Crystal record: CdAlInTe4 (I-4)

CdAlInTe4 was built from CdAl2Te4 (I-4) by replacing 50% of the Al by Ga in an ordered pattern, then replacing Ga by In.

How was it computed?
The geometry is from PBEsol (ABINIT, 24 Ha cutoff) under symmetry constraints. Single-point runs followed with GLLB-SC (GPAW) and LDA (VASP). Values from the machine-learned potential PET-MAD-S 1.6 follow a separate relaxation.

Computing times, on virtual CPUs of a shared server
Method | k-points | One run
PBEsol (ABINIT) | 5×5×5 | 2.8 min on 12 CPUs
LDA (VASP) | 5×5×5 | not given
GLLB-SC (GPAW) | 5×5×5 | not given
PET-MAD-S 1.6 | n/a | under 1 s on 1 CPU
One run is the wall time to compute the 7-atom cell from scratch, at fixed geometry with those k-points, plus any analysis of its bands, orbitals and charges, which differs between methods.

Spin-orbit coupling is left out of the properties listed below, though the crystal holds Te.

Where are the atoms?
data_CdAlInTe4
_symmetry_space_group_name_H-M 'I-4'
_symmetry_Int_Tables_number 82
_cell_length_a 6.13
_cell_length_b 6.13
_cell_length_c 12.238
_cell_angle_alpha 90
_cell_angle_beta 90
_cell_angle_gamma 90
loop_
_atom_site_label
_atom_site_fract_x
_atom_site_fract_y
_atom_site_fract_z
In1 0.5 0 0.25
Al1 0 0 0.5
Cd1 0 0 0
Te1 0.2064 0.2666 0.3661

Al has 4 Te at 2.64 Å; Cd has 4 Te at 2.82 Å; In has 4 Te at 2.82 Å.

What is known of its stability?
At 0 K, PET-MAD-S 1.6 finds no imaginary vibration in a supercell of 56 atoms.

What does the calculation predict?
Property | Method and value
Band gap (eV) | GLLB-SC gives 2.02, LDA gives 1.10
Volume per atom (Å³) | PBEsol gives 32.85, PET-MAD-S 1.6 gives 34.30
Bulk modulus (GPa) | PET-MAD-S 1.6 gives 27
Harmonic-mean electron mass (m_e) | GLLB-SC gives 0.449, LDA gives 0.122
Harmonic-mean hole mass (m_e) | GLLB-SC gives 0.28, LDA gives 0.21